Relaxed structures: CsZnP

In CsZnP, every P atom was replaced by As or Sb. Each began in the structure of CsZnP, and the atoms and the lattice relaxed within its symmetry.

CsZnP (P-6m2), relaxed in LAK (VASP):
{"group": "P-6m2", "cell": {"a": 4.157, "c": 5.908}, "sites": [["Cs", "1a", 0, 0, 0], ["P", "1f", "2/3", "1/3", 0.5], ["Zn", "1d", "1/3", "2/3", 0.5]]}

CsZnAs (P-6m2), relaxed in PBEsol (VASP):
{"group": "P-6m2", "cell": {"a": 4.229, "c": 5.77}, "sites": [["As", "1f", "2/3", "1/3", 0.5], ["Cs", "1a", 0, 0, 0], ["Zn", "1d", "1/3", "2/3", 0.5]]}

CsZnAs (P-6m2), relaxed in LAK (VASP):
{"group": "P-6m2", "cell": {"a": 4.32, "c": 5.977}, "sites": [["As", "1f", "2/3", "1/3", 0.5], ["Cs", "1a", 0, 0, 0], ["Zn", "1d", "1/3", "2/3", 0.5]]}

CsZnAs (P-6m2), relaxed in HSE06 (VASP):
{"group": "P-6m2", "cell": {"a": 4.272, "c": 5.88}, "sites": [["As", "1f", "2/3", "1/3", 0.5], ["Cs", "1a", 0, 0, 0], ["Zn", "1d", "1/3", "2/3", 0.5]]}

CsZnSb (P-6m2), relaxed in PBEsol (VASP):
{"group": "P-6m2", "cell": {"a": 4.535, "c": 5.928}, "sites": [["Cs", "1a", 0, 0, 0], ["Sb", "1f", "2/3", "1/3", 0.5], ["Zn", "1d", "1/3", "2/3", 0.5]]}

CsZnSb (P-6m2), relaxed in LAK (VASP):
{"group": "P-6m2", "cell": {"a": 4.653, "c": 6.13}, "sites": [["Cs", "1a", 0, 0, 0], ["Sb", "1f", "2/3", "1/3", 0.5], ["Zn", "1d", "1/3", "2/3", 0.5]]}

CsZnAs (P-6m2), held on the lattice of CsZnP, relaxed in r2SCAN (VASP):
{"group": "P-6m2", "cell": {"a": 4.095, "c": 5.837}, "sites": [["As", "1f", "2/3", "1/3", 0.5], ["Cs", "1a", 0, 0, 0], ["Zn", "1d", "1/3", "2/3", 0.5]]}

CsZnAs (P-6m2), held on the lattice of CsZnP, relaxed in PBEsol (VASP):
{"group": "P-6m2", "cell": {"a": 4.073, "c": 5.708}, "sites": [["As", "1f", "2/3", "1/3", 0.5], ["Cs", "1a", 0, 0, 0], ["Zn", "1d", "1/3", "2/3", 0.5]]}

CsZnAs (P-6m2), held on the lattice of CsZnP, relaxed in LAK (VASP):
{"group": "P-6m2", "cell": {"a": 4.157, "c": 5.908}, "sites": [["As", "1f", "2/3", "1/3", 0.5], ["Cs", "1a", 0, 0, 0], ["Zn", "1d", "1/3", "2/3", 0.5]]}

CsZnAs (P-6m2), held on the lattice of CsZnP, relaxed in HSE06 (VASP):
{"group": "P-6m2", "cell": {"a": 4.129, "c": 5.822}, "sites": [["As", "1f", "2/3", "1/3", 0.5], ["Cs", "1a", 0, 0, 0], ["Zn", "1d", "1/3", "2/3", 0.5]]}
